Relaxed structures from a DFT study of interstitial Pd in SnO2 (P42/mnm)

They can include metastable forms and reference structures, such as a clean host or a free molecule. Learned potentials proposed many of the starting structures, and made any amorphous part.

A periodic cell (O96PdSn48), relaxed in r2SCAN:
145
Lattice="-9.5187 -9.5187 0 9.5187 -9.5187 0 0 -9.5187 9.6027" pbc="T T T"
Sn 0.002 -19.032 0.004
Sn 0.029 -14.259 0.011
O 1.509 -12.82 0.018
O -1.455 -10.958 0.024
O 3.327 -10.956 0.016
O 8.066 -10.966 0
Sn -4.755 -9.485 0.011
Sn 0.002 -9.521 0.008
Sn 4.774 -9.512 0.007
O 1.445 -8.074 0.019
O 6.246 -8.093 0.038
O -3.297 -8.033 0.011
O 3.268 -6.212 0.017
Sn 4.758 -4.776 0.015
O 1.447 -3.283 0.001
O -0.909 -18.091 1.597
Sn 2.375 -16.653 1.589
Sn -2.354 -16.631 1.606
O -3.824 -15.198 1.615
O 0.92 -15.201 1.6
O -5.668 -13.346 1.6
O -0.919 -13.344 1.605
O 3.853 -13.346 1.602
Sn -7.119 -11.887 1.587
Sn -2.387 -11.904 1.606
Sn 2.401 -11.888 1.614
Sn 7.131 -11.903 1.592
O -8.585 -10.438 1.596
O -3.837 -10.449 1.595
O 0.935 -10.44 1.605
O 5.683 -10.445 1.606
O -5.684 -8.582 1.605
O -0.908 -8.574 1.604
O 3.834 -8.581 1.595
Sn -2.354 -7.114 1.595
Sn 2.374 -7.134 1.612
O -3.823 -5.679 1.587
O 0.92 -5.682 1.603
O -0.92 -3.824 1.597
O -1.454 -20.474 3.173
Sn 0.004 -19.038 3.193
O -3.298 -17.55 3.189
O 1.447 -17.591 3.182
O -6.204 -15.733 3.204
O -1.441 -15.717 3.208
O 3.267 -15.729 3.183
Sn -4.754 -14.274 3.207
Sn 0.007 -14.262 3.204
Sn 4.758 -14.296 3.187
O -8.012 -12.82 3.183
O -3.298 -12.819 3.21
O 1.447 -12.801 3.199
O 6.23 -12.836 3.209
O -6.194 -10.956 3.186
O -1.451 -10.967 3.199
O 3.315 -10.956 3.212
Sn -4.746 -9.514 3.194
Sn 0.003 -9.515 3.196
Sn 4.762 -9.482 3.19
O -3.272 -8.098 3.16
O 1.46 -8.064 3.208
O -1.466 -6.179 3.224
Sn 0.028 -4.742 3.193
O 5.54 -15.367 4.742
O -0.738 -22.754 4.783
Sn -2.372 -21.35 4.776
O 0.94 -19.955 4.793
O -3.785 -19.861 4.757
O -5.678 -18.108 4.812
O -0.918 -18.111 4.794
O 3.839 -18.106 4.795
Sn -7.117 -16.669 4.804
Sn -2.372 -16.653 4.801
Sn 2.351 -16.684 4.777
O -8.556 -15.21 4.793
O -3.825 -15.196 4.806
O 0.921 -15.204 4.797
O 3.766 -13.382 4.762
O -5.664 -13.337 4.8
O -0.914 -13.338 4.807
Sn -7.105 -11.87 4.784
Sn -2.37 -11.886 4.803
Sn 2.37 -11.875 4.797
O -3.821 -10.426 4.801
O 0.92 -10.431 4.805
O -0.923 -8.586 4.797
Sn -2.405 -7.182 4.769
Sn 0.182 -23.764 6.405
O 1.564 -22.318 6.404
O -1.443 -20.465 6.401
O 3.325 -20.468 6.402
Sn -4.728 -19.047 6.403
Sn 0.011 -19.035 6.402
Sn 4.762 -19.027 6.402
O -3.298 -17.567 6.402
O 1.448 -17.598 6.402
O 6.239 -17.596 6.403
O 3.206 -15.768 6.403
O 8.12 -15.753 6.399
O -6.212 -15.716 6.403
O -1.447 -15.729 6.401
Sn -4.748 -14.267 6.402
Sn 0.005 -14.278 6.402
Sn 4.538 -14.307 6.403
Pd 6.964 -13.972 6.377
O -3.295 -12.81 6.401
O 1.471 -12.824 6.402
O 5.809 -12.345 6.402
O -1.447 -10.957 6.402
O 3.296 -10.954 6.402
Sn 0 -9.501 6.402
O 1.452 -8.053 6.402
O 0.963 -24.73 8.015
O 3.856 -22.855 8.005
O -0.74 -22.758 8.025
Sn -2.371 -21.361 8.023
Sn 2.417 -21.386 8.021
O 0.942 -19.955 8.01
O -3.784 -19.866 8.047
O 5.697 -19.945 8.002
O -5.677 -18.109 7.994
O -0.917 -18.11 8.009
O 3.839 -18.106 8.009
O 8.596 -18.101 8.005
Sn -7.116 -16.67 8.001
Sn -2.371 -16.653 8.002
Sn 2.349 -16.686 8.027
Sn 7.115 -16.695 8.033
O -3.824 -15.196 7.998
O 0.92 -15.204 8.007
O 3.766 -13.38 8.042
O -0.915 -13.339 7.996
Sn -2.371 -11.886 7.998
Sn 2.369 -11.874 8.007
O 0.919 -10.43 7.999
O 5.548 -15.355 8.058
O -1.464 -25.216 9.58
O -3.288 -22.357 9.593
O -6.205 -20.475 9.592
O -8.058 -17.582 9.597
O -6.202 -15.733 9.6
O -1.442 -15.717 9.596
Sn -4.753 -14.274 9.597
Sn 0.007 -14.262 9.601
O -3.298 -12.819 9.592

A periodic cell (O96PdSn48, charge +1, atomic moments summing to 1 μB), relaxed in r2SCAN:
145
Lattice="-9.5187 -9.5187 0 9.5187 -9.5187 0 0 -9.5187 9.6027" pbc="T T T"
O 1.252 -17.335 0.008
O -1.44 -15.741 0.001
O 3.312 -15.72 0.006
O -3.317 -12.814 -0.001
O 1.451 -12.82 0.001
O 3.307 -10.98 0
Pd -7.137 -9.519 0.002
Sn 0.002 -9.511 0.003
Sn 9.302 -9.526 0.027
O 1.454 -8.056 0
O 6.237 -8.079 0.002
O -3.228 -8.029 0.003
Sn -4.746 -4.754 0.001
Sn -0.011 -4.764 -0.001
Sn 4.76 -4.765 0.001
O -3.307 -3.318 0.003
O -0.962 -18.11 1.644
Sn -2.394 -16.634 1.605
Sn 2.378 -16.55 1.638
O -3.83 -15.192 1.599
O 0.933 -15.138 1.622
O -5.703 -13.401 1.615
O -0.931 -13.351 1.596
O 3.829 -13.366 1.604
Sn -7.168 -11.988 1.635
Sn -2.369 -11.909 1.602
Sn 2.378 -11.9 1.598
Sn 7.116 -11.924 1.623
O -8.732 -10.566 1.631
O 5.683 -10.451 1.598
O -3.804 -10.425 1.618
O 0.923 -10.445 1.598
O -5.667 -8.555 1.569
O -0.92 -8.587 1.606
O 3.84 -8.59 1.592
Sn -2.35 -7.113 1.618
Sn 2.385 -7.135 1.597
O -3.833 -5.689 1.605
O 0.928 -5.674 1.603
O -0.928 -3.839 1.608
O -1.485 -20.492 3.215
Sn -0.005 -19.056 3.227
O -3.309 -17.571 3.199
O 1.467 -17.595 3.173
O -6.211 -15.739 3.203
O -1.453 -15.721 3.197
O 3.312 -15.723 3.235
Sn -4.754 -14.286 3.21
Sn 4.764 -14.275 3.207
Sn -0.012 -14.248 3.214
O -8.063 -12.852 3.241
O -3.307 -12.814 3.198
O 1.455 -12.807 3.209
O 6.206 -12.833 3.216
O -6.241 -10.963 3.171
O -1.448 -10.974 3.198
O 3.313 -10.97 3.191
Sn -4.773 -9.511 3.203
Sn 0.006 -9.52 3.199
Sn 4.764 -9.514 3.189
O -3.308 -8.063 3.193
O 1.453 -8.064 3.194
O -1.448 -6.218 3.219
Sn -0.005 -4.769 3.211
Sn 2.39 -21.409 4.814
O 0.934 -19.961 4.816
O -0.912 -18.109 4.806
O 3.82 -18.119 4.8
Sn -2.37 -16.656 4.792
Sn 2.358 -16.671 4.811
O -3.824 -15.199 4.801
O 0.917 -15.207 4.794
O 5.693 -15.215 4.795
O 8.585 -13.356 4.801
O -5.673 -13.336 4.796
O -0.932 -13.34 4.808
O 3.845 -13.349 4.808
Sn -2.38 -11.881 4.796
Sn 2.403 -11.884 4.792
Sn 7.131 -11.899 4.811
O -3.845 -10.439 4.794
O 0.941 -10.437 4.803
O 5.674 -10.445 4.797
O -0.913 -8.598 4.808
O 3.827 -8.594 4.787
Sn -2.378 -7.156 4.806
Sn 2.371 -7.146 4.789
O 0.915 -5.7 4.807
Sn -0.004 -23.788 6.393
O 1.453 -22.335 6.4
O -1.448 -20.502 6.404
O 3.308 -20.491 6.41
Sn -4.752 -19.018 6.375
Sn -0.003 -19.041 6.414
Sn 4.755 -19.035 6.404
O -3.273 -17.581 6.388
O 1.449 -17.585 6.412
O 6.209 -17.582 6.404
O -6.213 -15.703 6.362
O -1.445 -15.722 6.386
O 3.306 -15.748 6.393
O 8.068 -15.741 6.405
Sn -4.753 -14.268 6.393
Sn -0.003 -14.28 6.396
Sn 4.774 -14.307 6.389
O -3.309 -12.818 6.384
O 1.45 -12.832 6.368
O 6.214 -12.834 6.406
O -1.45 -10.974 6.41
O 3.294 -10.96 6.429
Sn 0.015 -9.526 6.4
O 1.482 -8.073 6.431
O 0.944 -24.674 7.988
O -0.928 -22.881 8.003
O 3.833 -22.88 8
Sn -2.363 -21.439 7.998
Sn 2.376 -21.421 8.006
O -3.795 -19.963 7.958
O 0.921 -19.965 8.011
O 5.681 -19.968 7.997
O -0.922 -18.104 8.005
O 3.838 -18.11 8.005
O 8.564 -18.13 7.985
O -5.545 -17.99 7.972
Sn 2.383 -16.655 8.005
Sn -7.108 -16.568 7.968
Sn -2.355 -16.63 7.98
Sn 7.13 -16.646 8.001
O -3.829 -15.197 7.995
O 0.932 -15.189 7.999
O 5.692 -15.204 8.007
O 3.828 -13.417 7.981
O -0.925 -13.348 7.998
Sn 2.383 -12.004 7.964
Sn -2.408 -11.923 7.985
O 0.909 -10.481 8.034
Sn 0 -23.79 9.601
O -6.008 -20.741 9.595
O -1.476 -20.476 9.601
O 7.989 -20.526 9.6
Sn -4.54 -19.029 9.575
Sn 4.759 -19.044 9.6
O -1.45 -15.718 9.601
O 3.31 -15.735 9.602
O 1.449 -12.835 9.597

A periodic cell (O96PdSn48, charge +3, atomic moments summing to 1 μB), relaxed in r2SCAN:
145
Lattice="-9.5187 -9.5187 0 9.5187 -9.5187 0 0 -9.5187 9.6027" pbc="T T T"
O 1.293 -17.42 0.002
O -1.426 -15.768 0
O 3.304 -15.726 0.001
Sn -4.741 -14.293 0.001
Sn -0.016 -14.263 -0.001
Sn 4.767 -14.26 0
O -3.332 -12.787 0
O 1.447 -12.828 0
O 3.317 -10.989 0
O -1.532 -10.928 0
Pd -7.138 -9.518 0
Sn -0.014 -9.504 0
Sn 4.773 -9.531 0
Sn 9.179 -9.462 0.007
O 6.292 -8.108 0
O -3.25 -8.006 0
O 1.443 -8.047 0
O -1.454 -6.198 0
O 3.313 -6.208 0
Sn -0.007 -4.776 0
O -3.304 -3.32 0
O 1.457 -3.311 -0.001
O -1.509 -1.512 0
O -5.781 -8.669 1.443
O -8.525 -10.385 1.471
Sn -2.403 -16.623 1.618
O -3.824 -15.185 1.599
O 0.909 -15.157 1.612
O -5.67 -13.394 1.611
O -0.934 -13.367 1.598
O 3.818 -13.373 1.607
Sn -2.356 -11.929 1.617
Sn 2.372 -11.895 1.594
Sn 7.113 -11.939 1.62
O 5.7 -10.453 1.606
O 0.91 -10.447 1.587
O -0.94 -8.583 1.607
O 3.85 -8.589 1.586
Sn -2.353 -7.097 1.618
Sn 2.389 -7.14 1.594
O -3.842 -5.682 1.601
O 0.941 -5.664 1.607
O -0.916 -3.837 1.603
O -0.953 -18.098 1.671
Sn 2.39 -16.503 1.65
Sn -7.156 -12.05 1.651
O -3.808 -10.451 1.665
O -1.402 -20.502 3.171
Sn 0.03 -19.025 3.226
O -3.323 -17.574 3.203
O 1.491 -17.578 3.166
O -6.201 -15.737 3.197
O -1.458 -15.732 3.212
O 3.347 -15.743 3.239
Sn -4.737 -14.291 3.221
Sn -0.022 -14.259 3.221
Sn 4.772 -14.259 3.208
O -8.103 -12.818 3.243
O -3.301 -12.818 3.212
O 1.443 -12.815 3.198
O 6.22 -12.818 3.223
O -6.251 -10.978 3.166
O -1.436 -10.978 3.203
O 3.307 -10.972 3.189
Sn -4.789 -9.536 3.224
Sn 0.006 -9.516 3.187
Sn 4.756 -9.52 3.186
O -3.364 -8.053 3.167
O 1.454 -8.063 3.189
O -1.462 -6.222 3.224
Sn -0.013 -4.779 3.209
Sn -2.362 -21.395 4.802
Sn 2.386 -21.412 4.828
O 0.949 -19.942 4.802
O -0.924 -18.117 4.809
O 3.811 -18.134 4.798
Sn -2.397 -16.678 4.801
Sn 2.372 -16.663 4.826
O -3.826 -15.204 4.813
O 0.926 -15.207 4.794
O 5.692 -15.208 4.788
O 8.586 -13.351 4.79
O -5.683 -13.344 4.795
O -0.931 -13.347 4.814
O 3.835 -13.348 4.808
Sn -2.359 -11.874 4.803
Sn 2.388 -11.892 4.776
O -3.832 -10.437 4.809
O 0.949 -10.421 4.805
O 5.685 -10.438 4.794
O -0.926 -8.599 4.794
O 3.812 -8.612 4.801
Sn -2.399 -7.163 4.801
Sn 2.374 -7.143 4.775
O 0.925 -5.692 4.808
Sn -0.021 -23.782 6.382
O 1.443 -22.336 6.406
O -1.435 -20.499 6.4
O 3.306 -20.492 6.414
Sn -4.788 -19.049 6.376
Sn 0.005 -19.035 6.418
Sn 4.754 -19.039 6.416
O -3.356 -17.572 6.431
O 1.454 -17.582 6.414
O 6.196 -17.577 6.4
O -6.174 -15.737 6.36
O -1.46 -15.737 6.379
O 3.318 -15.74 6.405
O 8.062 -15.737 6.39
Sn -4.745 -14.257 6.394
Sn -0.012 -14.296 6.395
Sn 4.783 -14.296 6.381
O -3.297 -12.814 6.38
O 1.414 -12.812 6.363
O 6.218 -12.822 6.391
O -1.394 -10.983 6.436
O 3.269 -10.977 6.437
Sn 0.031 -9.5 6.379
O 1.493 -8.059 6.437
O -3.806 -19.975 7.932
O 8.568 -18.104 7.939
O 0.912 -24.68 7.992
O -0.934 -22.888 8.003
O 3.819 -22.891 7.996
Sn -2.355 -21.45 7.985
Sn 2.371 -21.414 8.009
O 0.909 -19.966 8.017
O 5.7 -19.972 7.996
O -0.94 -18.101 7.997
O 3.85 -18.108 8.016
Sn 2.388 -16.66 8.008
Sn -2.352 -16.615 7.983
Sn 7.117 -16.626 7.986
Sn -7.12 -16.505 7.952
O -3.842 -15.2 8
O 0.942 -15.182 7.996
O 5.695 -15.188 8.004
O -0.916 -13.355 8.001
O 3.851 -13.398 7.991
Sn 2.37 -12.053 7.952
Sn -2.405 -11.939 7.985
O -5.751 -18.171 8.132
O 1.023 -10.367 8.16
O -6.051 -20.654 9.601
Sn -4.419 -19.093 9.596

A periodic cell (O48PdSn24, charge +4), relaxed in HSE06:
73
Lattice="9.5187 0 0 0 9.5187 0 0 0 9.6027" pbc="T T T"
Sn 9.164 0.091 -0.001
O 6.338 1.466 0
O 1.323 1.606 0
O 3.329 3.307 0
O 8.117 3.255 0
Sn 4.811 4.761 0
Sn 9.49 4.764 0
O 1.453 6.217 0
O 6.184 6.269 0
O 3.46 7.919 0
O 7.963 8.059 0
Sn 5.138 9.433 0
O 3.658 0.779 1.348
O 1.126 8.745 1.348
Sn 7.145 2.455 1.638
Sn 2.395 2.56 1.643
O 0.941 3.923 1.614
O 5.716 3.876 1.6
O 3.842 5.603 1.614
O 8.585 5.65 1.599
Sn 2.387 6.964 1.643
Sn 7.157 7.07 1.637
O 8.559 0.929 1.672
O 5.742 8.595 1.673
Sn 0.037 0.056 3.227
O 1.493 1.487 3.155
O 6.111 1.48 3.157
O 3.392 3.263 3.223
O 8.067 3.27 3.236
Sn 4.813 4.775 3.231
Sn 9.488 4.751 3.231
O 1.39 6.263 3.224
O 6.235 6.255 3.236
O 3.289 8.038 3.155
O 8.19 8.043 3.157
Sn 4.744 9.469 3.228
O 3.79 0.85 4.802
O 8.572 0.913 4.802
Sn 7.082 2.335 4.801
Sn 2.395 2.374 4.801
O 0.957 3.844 4.802
O 5.715 3.85 4.801
O 3.826 5.681 4.801
O 8.586 5.675 4.801
Sn 2.388 7.151 4.802
Sn 7.219 7.19 4.802
O 5.729 8.611 4.801
O 0.992 8.675 4.801
Sn 0.038 0.056 6.376
O 1.493 1.487 6.447
O 6.111 1.482 6.445
O 3.393 3.262 6.379
O 8.066 3.27 6.367
Sn 4.813 4.774 6.372
Sn 9.487 4.75 6.372
O 1.39 6.262 6.379
O 6.235 6.255 6.367
O 3.289 8.038 6.448
O 8.19 8.044 6.446
Sn 4.745 9.469 6.375
O 8.559 0.93 7.93
O 5.743 8.595 7.93
Sn 7.145 2.454 7.965
Sn 2.396 2.56 7.96
O 0.941 3.922 7.989
O 5.716 3.875 8.004
O 3.842 5.602 7.989
O 8.585 5.649 8.004
Sn 2.388 6.964 7.959
Sn 7.157 7.07 7.966
O 3.658 0.78 8.255
O 1.124 8.745 8.254
Pd 2.391 0.003 9.601

A periodic cell (O48PdSn24, charge +3, net moment 1 μB), relaxed in HSE06:
73
Lattice="9.5187 0 0 0 9.5187 0 0 0 9.6027" pbc="T T T"
Pd 2.392 0.003 0
Sn 9.197 0.057 0.008
O 6.345 1.472 0
O 1.33 1.613 0.001
O 3.326 3.311 0.001
O 8.107 3.279 0
Sn 4.8 4.762 0
Sn 9.501 4.763 0
O 1.457 6.214 -0.001
O 6.194 6.245 0.001
O 3.453 7.912 -0.001
O 7.956 8.053 0
O 3.743 0.835 1.428
O 1.006 8.669 1.46
Sn 2.403 2.539 1.644
Sn 7.152 2.45 1.635
O 0.943 3.913 1.615
O 5.705 3.864 1.599
O 3.836 5.615 1.614
O 8.595 5.664 1.6
Sn 2.37 6.989 1.646
Sn 7.147 7.077 1.635
O 8.563 0.936 1.662
O 5.734 8.594 1.655
Sn 0.044 0.02 3.212
O 1.491 1.479 3.156
O 6.146 1.479 3.168
O 3.372 3.281 3.229
O 8.07 3.285 3.23
Sn 4.806 4.769 3.227
Sn 9.492 4.759 3.229
O 1.412 6.24 3.236
O 6.228 6.242 3.23
O 3.289 8.045 3.157
O 8.145 8.047 3.174
Sn 4.738 9.499 3.209
O 3.797 0.875 4.797
O 8.601 0.91 4.802
Sn 7.111 2.335 4.799
Sn 2.38 2.371 4.799
O 0.942 3.838 4.801
O 5.716 3.842 4.8
O 3.84 5.688 4.802
O 8.585 5.683 4.803
Sn 2.402 7.155 4.804
Sn 7.19 7.19 4.803
O 5.7 8.614 4.801
O 0.986 8.651 4.805
Sn 0.044 0.026 6.394
O 1.494 1.479 6.446
O 6.156 1.478 6.429
O 3.37 3.285 6.367
O 8.073 3.283 6.372
Sn 4.809 4.766 6.374
Sn 9.495 4.756 6.376
O 1.411 6.243 6.374
O 6.232 6.24 6.373
O 3.291 8.046 6.447
O 8.155 8.046 6.435
Sn 4.739 9.505 6.39
O 8.567 0.931 7.948
O 5.738 8.589 7.941
Sn 7.154 2.448 7.968
Sn 2.413 2.536 7.957
O 0.947 3.91 7.989
O 5.706 3.861 8.003
O 3.84 5.612 7.987
O 8.595 5.661 8.004
Sn 2.379 6.986 7.959
Sn 7.149 7.075 7.969
O 3.777 0.856 8.143
O 1.04 8.69 8.175
Sn 5.104 9.468 9.595

A periodic cell (O48PdSn24, charge +2), relaxed in HSE06:
73
Lattice="9.5187 0 0 0 9.5187 0 0 0 9.6027" pbc="T T T"
O 6.348 1.47 0.003
O 1.325 1.632 0.006
O 3.323 3.313 0.007
Sn 4.79 4.761 0.002
O 6.201 6.227 0.004
Sn 9.252 0.016 0.071
O 3.712 0.841 1.415
Sn 7.155 2.447 1.623
Sn 2.376 2.526 1.637
O 0.928 3.913 1.621
O 5.694 3.856 1.599
O 3.818 5.636 1.61
O 8.595 5.682 1.605
Sn 2.328 7.027 1.647
Sn 7.134 7.099 1.633
O 0.787 8.496 1.624
O 5.707 8.616 1.604
O 8.57 0.953 1.679
O 1.482 1.457 3.161
O 6.162 1.48 3.166
O 3.35 3.284 3.216
O 8.067 3.303 3.22
Sn 4.779 4.769 3.215
Sn 9.494 4.775 3.231
O 6.214 6.228 3.217
O 3.276 8.067 3.157
O 8.054 8.07 3.214
Sn 0.017 9.505 3.243
Sn 4.744 9.506 3.178
O 1.45 6.205 3.26
O 3.812 0.896 4.763
O 8.625 0.925 4.822
Sn 2.37 2.367 4.791
Sn 7.139 2.357 4.793
O 0.924 3.823 4.799
O 5.711 3.837 4.788
O 3.859 5.702 4.805
O 8.591 5.688 4.813
Sn 2.412 7.158 4.812
Sn 7.162 7.168 4.812
O 0.971 8.629 4.84
O 5.677 8.6 4.783
O 3.334 3.321 6.342
Sn 0.042 0.02 6.427
Sn 4.765 0.018 6.362
O 1.507 1.46 6.446
O 6.247 1.454 6.389
O 8.089 3.296 6.386
Sn 4.809 4.749 6.372
Sn 0.002 4.755 6.388
O 1.432 6.24 6.385
O 6.234 6.222 6.383
O 8.14 8.047 6.437
O 3.3 8.066 6.443
O 5.732 8.572 7.925
O 8.591 0.908 8
O 3.997 1.028 7.981
Sn 7.166 2.427 7.969
Sn 2.456 2.499 7.955
O 5.705 3.842 7.999
O 0.967 3.893 7.993
O 3.853 5.611 7.981
O 8.607 5.67 8.004
Sn 2.405 6.997 7.966
Sn 7.146 7.078 7.979
O 1.067 8.681 8.184
Sn 5.049 9.51 9.533
Pd 2.389 0.005 9.598
O 8.099 3.298 9.598
Sn 9.511 4.763 9.6
O 1.458 6.212 9.596
O 3.455 7.897 9.593
O 7.954 8.055 9.601

A periodic cell (O48PdSn24, charge +1, net moment 1 μB), relaxed in HSE06:
73
Lattice="9.5187 0 0 0 9.5187 0 0 0 9.6027" pbc="T T T"
Pd 2.392 0.003 0.002
Sn 9.314 0.001 0.025
O 6.333 1.467 0.003
O 1.28 1.709 0.005
O 3.324 3.318 0.003
Sn 4.784 4.765 0.001
Sn 9.516 4.76 -0.001
O 6.214 6.215 0.002
O 8.578 0.931 1.644
O 3.875 0.965 1.563
Sn 7.162 2.428 1.624
Sn 2.393 2.492 1.631
O 5.697 3.843 1.601
O 0.943 3.912 1.624
O 3.826 5.62 1.619
O 8.6 5.686 1.604
Sn 2.362 7.045 1.631
Sn 7.138 7.107 1.626
O 0.804 8.488 1.623
O 5.719 8.61 1.617
Sn 4.758 0.016 3.193
O 1.479 1.454 3.167
O 6.22 1.472 3.196
O 3.321 3.307 3.233
O 8.079 3.311 3.213
Sn 4.78 4.755 3.215
Sn 9.512 4.779 3.222
O 1.47 6.205 3.246
O 6.217 6.216 3.21
O 3.294 8.071 3.162
O 8.05 8.065 3.215
Sn 0.015 9.504 3.222
O 3.824 0.913 4.789
O 8.633 0.925 4.81
Sn 2.362 2.362 4.799
Sn 7.16 2.369 4.798
O 0.914 3.821 4.801
O 5.708 3.834 4.797
O 3.869 5.704 4.802
O 8.592 5.691 4.806
Sn 2.421 7.164 4.804
Sn 7.14 7.155 4.805
O 0.959 8.612 4.814
O 5.669 8.6 4.793
Sn 4.768 0.022 6.381
O 1.489 1.454 6.441
O 6.251 1.46 6.388
O 3.313 3.32 6.357
O 8.084 3.309 6.392
Sn 4.789 4.746 6.381
Sn 0.002 4.77 6.387
O 1.462 6.218 6.37
O 6.222 6.214 6.39
O 3.304 8.071 6.436
O 8.081 8.053 6.406
Sn 0.025 9.509 6.41
O 8.582 0.915 7.986
O 3.978 1.037 7.98
Sn 7.163 2.419 7.977
Sn 2.421 2.479 7.972
O 5.701 3.839 7.999
O 0.957 3.904 7.984
O 3.839 5.613 7.979
O 8.604 5.681 8.002
Sn 2.389 7.033 7.972
Sn 7.14 7.097 7.979
O 0.908 8.562 8.04
O 5.723 8.594 7.959
Sn 4.988 0.005 9.577
O 8.087 3.309 9.602
O 1.458 6.206 9.6
O 3.504 7.815 9.597
O 7.968 8.058 9.6

A periodic cell (O48PdSn24), relaxed in HSE06:
73
Lattice="9.5187 0 0 0 9.5187 0 0 0 9.6027" pbc="T T T"
Sn 0.004 -0.001 0
Sn 4.776 0.036 0.005
O 1.468 1.434 -0.001
O 6.263 1.445 0.037
O 3.264 3.312 0.008
Sn 4.765 4.74 0.001
O 1.509 6.228 0.01
O 8.056 8.09 0.016
O 3.849 0.95 1.59
O 8.643 0.968 1.59
Sn 2.369 2.384 1.592
Sn 7.188 2.424 1.588
O 0.897 3.825 1.591
O 5.695 3.836 1.591
O 3.883 5.704 1.59
O 8.612 5.701 1.593
Sn 7.124 7.127 1.589
Sn 2.419 7.157 1.591
O 0.931 8.592 1.59
O 5.663 8.577 1.589
O 6.264 1.442 3.138
Sn 4.774 0.035 3.175
O 1.468 1.433 3.183
O 3.264 3.312 3.174
O 8.053 3.353 3.218
Sn 4.764 4.741 3.182
Sn 0.032 4.788 3.186
O 1.515 6.224 3.171
O 6.245 6.203 3.211
O 3.321 8.098 3.189
O 8.056 8.091 3.161
Sn 0.007 9.517 3.18
O 5.541 3.675 4.731
O 5.736 8.704 4.749
O 3.857 0.943 4.794
O 8.613 0.934 4.781
Sn 2.377 2.346 4.77
Sn 7.117 2.337 4.759
O 0.938 3.814 4.777
O 3.805 5.673 4.752
O 8.804 5.819 4.775
Sn 2.403 7.182 4.772
Sn 7.159 7.218 4.77
O 0.924 8.599 4.787
Sn 0.011 0.016 6.391
O 1.463 1.44 6.391
O 6.252 1.451 6.393
O 3.188 3.304 6.393
O 8.107 3.289 6.386
Sn 4.552 4.74 6.398
Sn 0.18 4.788 6.394
Pd 6.972 5.073 6.361
O 1.595 6.213 6.395
O 5.849 6.693 6.396
O 3.307 8.107 6.392
O 8.077 8.104 6.393
Sn 4.79 9.514 6.391
O 3.858 0.944 7.989
O 8.614 0.937 8.001
Sn 2.376 2.344 8.014
Sn 7.119 2.345 8.022
O 0.939 3.814 8.009
O 3.803 5.675 8.038
O 8.787 5.806 8.01
Sn 2.405 7.186 8.014
Sn 7.156 7.209 8.011
O 0.924 8.602 7.996
O 5.732 8.699 8.033
O 5.545 3.682 8.051
O 8.055 3.353 9.565
Sn 0.03 4.79 9.6
O 6.247 6.199 9.572
O 3.32 8.101 9.597

A periodic cell (O48PdSn24, charge +2, net moment 2 μB), relaxed in HSE06:
73
Lattice="9.5187 0 0 0 9.5187 0 0 0 9.6027" pbc="T T T"
Pd 2.392 0.003 0
Sn 9.236 0.067 0.001
O 6.332 1.46 0.001
O 1.254 1.713 0
O 3.326 3.306 0
O 8.097 3.29 0
Sn 4.791 4.764 0
Sn 9.51 4.76 0
O 1.456 6.219 0
O 6.204 6.235 0
O 3.529 7.812 0
O 7.969 8.065 0
Sn 5.065 9.458 -0.001
O 3.811 0.887 1.499
O 0.971 8.637 1.499
Sn 7.152 2.437 1.629
Sn 2.391 2.519 1.635
O 0.949 3.927 1.624
O 5.704 3.852 1.597
O 3.832 5.597 1.623
O 8.598 5.673 1.598
Sn 2.391 7.006 1.635
Sn 7.15 7.088 1.629
O 8.558 0.927 1.659
O 5.743 8.599 1.658
Sn 0.039 0.003 3.207
Sn 4.744 0.004 3.208
O 1.482 1.471 3.163
O 6.176 1.481 3.186
O 3.352 3.283 3.23
O 8.075 3.297 3.221
Sn 4.799 4.752 3.224
Sn 9.502 4.772 3.224
O 1.431 6.241 3.231
O 6.225 6.229 3.221
O 8.126 8.044 3.186
O 3.301 8.054 3.163
O 3.799 0.888 4.802
O 8.612 0.91 4.801
Sn 7.136 2.349 4.801
Sn 2.371 2.375 4.801
O 0.932 3.839 4.801
O 5.715 3.836 4.801
O 3.85 5.686 4.801
O 8.586 5.69 4.801
Sn 2.411 7.15 4.801
Sn 7.164 7.176 4.802
O 0.984 8.637 4.801
O 5.689 8.616 4.802
Sn 0.039 0.002 6.394
Sn 4.745 0.004 6.396
O 1.482 1.472 6.44
O 6.176 1.481 6.416
O 3.352 3.284 6.372
O 8.076 3.296 6.382
Sn 4.799 4.752 6.379
Sn 9.502 4.771 6.378
O 1.431 6.241 6.373
O 6.226 6.228 6.382
O 8.126 8.044 6.417
O 3.301 8.054 6.44
O 8.558 0.925 7.944
O 5.743 8.598 7.945
Sn 7.152 2.437 7.974
Sn 2.391 2.52 7.968
O 0.95 3.928 7.98
O 5.703 3.851 8.006
O 3.833 5.598 7.979
O 8.597 5.672 8.005
Sn 2.391 7.007 7.967
Sn 7.149 7.088 7.973
O 3.81 0.888 8.103
O 0.971 8.638 8.104
